HfFeSi (Pnma)

The starting structure is Materials Project mp-1102314.

Method
VASP relaxed the atoms and the lattice in PBE, with PBE PAW potentials (Si, Fe_pv, Hf_pv), a 520 eV cutoff, Gaussian smearing of 0.1 eV and 4×7×4 k-points along the computed cell's own vectors. The spins are collinear and spin–orbit coupling is left out, so no moment has an orbital part. An atom's moment is the part within a sphere round it, so the atoms' moments needn't add up to the cell's.

Computing times, on virtual CPUs of a shared Intel Xeon server
Method | k-points | Work | Runs | Total CPU time
PBE (VASP) | 4×7×4 | 1 cell of 12 atoms, relaxed | 6 | 2.8 h
A total includes any relaxation, mostly from another method's geometry, and further runs for band edges, spin states, other properties or references, whose cells and meshes can differ.

The PBE formation energy is against the pure elements, each relaxed by the same method, and has no fitted corrections. In a test on known compounds, such values lay typically 0.05 eV per atom from measured enthalpies, and over 0.18 in one case of ten. It doesn't show whether the crystal is stable against other compounds.

Structure
The crystal is orthorhombic (Pnma). Its 12-atom cell in POSCAR format:
HfFeSi
1.0
6.3511 0 0
0 3.9814 0
0 0 6.9007
Si Fe Hf
4 4 4
Direct
0.2906 0.25 0.6072
0.7906 0.25 0.8928
0.7094 0.75 0.3928
0.2094 0.75 0.1072
0.1567 0.25 0.9385
0.6567 0.25 0.5615
0.8433 0.75 0.0615
0.3433 0.75 0.4385
0.9921 0.25 0.3018
0.4921 0.25 0.1982
0.0079 0.75 0.6982
0.5079 0.75 0.8018

Spin moments in μB, in the same order of atoms:
PBE: 0.00 0.00 0.00 0.00 0.00 0.00 0.00 0.00 0.00 0.00 0.00 0.00

Results
Property | Method and value
Net spin moment of the 12-atom cell | PBE gives 0.00 μB
Formation energy | PBE gives −0.771 eV/atom
Volume | PBE gives 14.54 Å³ per atom

In PBE the state given has no atom with a moment of 0.1 μB or more, and no gap or one of under 0.1 eV. Its spins started with sizes of 3 μB on Fe. The crystal was first relaxed from a start with parallel spins, and two other patterns of signs were then tried at that geometry. Both ended with much the same moments as the first. An order that wasn't tried may lie lower. The relaxation kept the symmetry of the atoms and their starting spins. Any distortions of under 0.02 Å were then averaged out.